Relaxed structures: MoVS4

In MoVS4, one S atom in 16 (next to 3 Mo) was replaced by P or As. All runs used one cell of 24 atoms, in which the atoms and the lattice relaxed.

MoVS4 (P-6m2), spin-polarized, relaxed in PBE+D3(BJ) (GPAW):
{"group": "P-6m2", "cell": {"a": 3.146, "c": 11.807}, "sites": [["Mo", "1b", 0, 0, 0.5], ["S", "2g", 0, 0, 0.1258], ["S", "2h", "1/3", "2/3", 0.3675], ["V", "1c", "1/3", "2/3", 0]]}

P substituting for S (next to 3 Mo) in MoVS4 (P-6m2), 1 in 16, spin-polarized, relaxed in PBE+D3(BJ) (GPAW):
{"group": "P3m1", "cell": {"a": 6.313, "c": 11.6}, "sites": [["Mo", "1b", "1/3", "2/3", 0.498], ["Mo", "3d", 0.3339, 0.167, 0.4982], ["P", "1a", 0, 0, 0.3615], ["S", "1a", 0, 0, 0.6317], ["S", "1b", "1/3", "2/3", 0.1296], ["S", "1b", "1/3", "2/3", 0.8749], ["S", "3d", 0.0024, 0.5012, 0.6327], ["S", "3d", 0.3303, 0.1651, 0.1295], ["S", "3d", 0.3346, 0.1673, 0.8743], ["S", "3d", 0.5002, 0.0004, 0.3645], ["V", "1a", 0, 0, 0.9998], ["V", "3d", 0.5001, 0.0002, 0.0023]]}

As substituting for S (next to 3 Mo) in MoVS4 (P-6m2), 1 in 16, spin-polarized, relaxed in PBE+D3(BJ) (GPAW):
{"group": "P3m1", "cell": {"a": 6.32, "c": 11.63}, "sites": [["As", "1a", 0, 0, 0.3492], ["Mo", "1b", "1/3", "2/3", 0.5002], ["Mo", "3d", 0.3357, 0.1678, 0.5004], ["S", "1a", 0, 0, 0.6312], ["S", "1b", "1/3", "2/3", 0.1288], ["S", "1b", "1/3", "2/3", 0.8747], ["S", "3d", 0.0018, 0.5009, 0.6344], ["S", "3d", 0.3308, 0.1654, 0.1281], ["S", "3d", 0.3347, 0.1673, 0.8741], ["S", "3d", 0.5001, 0.0003, 0.3669], ["V", "1a", 0, 0, 0.9989], ["V", "3d", 0.0001, 0.5001, 0.0018]]}
